Relaxed structures: MgBi

Films of MgBi with (11-20) faces were cut to different thicknesses. Each has the bulk's composition, and bare surfaces. The in-plane lattice was held at the bulk's, and all atoms relaxed.

The (11-20) surface of MgBi (P-6m2), 3.6 Å film, relaxed in PBEsol (GPAW):
4
Lattice="4.6351 0 0 0 6.3163 0 0 0 14.8234" pbc="T T F"
Bi 2.318 1.222 6.731
Mg 0 2.989 7.005
Mg 0 6.147 7.818
Bi 2.318 4.38 8.092

The (11-20) surface of MgBi (P-6m2), 5.5 Å film, relaxed in PBEsol (GPAW):
6
Lattice="4.6351 0 0 0 6.3163 0 0 0 16.6468" pbc="T T F"
Bi 2.318 1.121 6.775
Mg 0 3.062 6.752
Bi 2.318 4.348 8.323
Mg 0 6.236 8.323
Bi 2.318 1.121 9.872
Mg 0 3.062 9.894

The (11-20) surface of MgBi (P-6m2), 7.3 Å film, relaxed in PBEsol (GPAW):
8
Lattice="4.6351 0 0 0 6.3163 0 0 0 18.4702" pbc="T T F"
Bi 2.318 1.316 6.31
Mg 0 2.918 7.368
Mg 0 6.031 7.372
Bi 2.318 4.473 9.009
Bi 2.318 1.315 9.461
Mg 0 2.873 11.099
Mg 0 6.077 11.102
Bi 2.318 4.474 12.16

The (11-20) surface of MgBi (P-6m2), 9.1 Å film, relaxed in PBEsol (GPAW):
10
Lattice="4.6351 0 0 0 6.3163 0 0 0 20.2935" pbc="T T F"
Bi 2.318 0.886 6.748
Mg 0 2.732 6.914
Bi 2.318 4.274 7.913
Mg 0 0.008 8.602
Bi 2.318 1.564 10.147
Mg 0 3.689 10.147
Mg 0 0.008 11.691
Bi 2.318 4.274 12.381
Mg 0 2.732 13.379
Bi 2.318 0.886 13.546
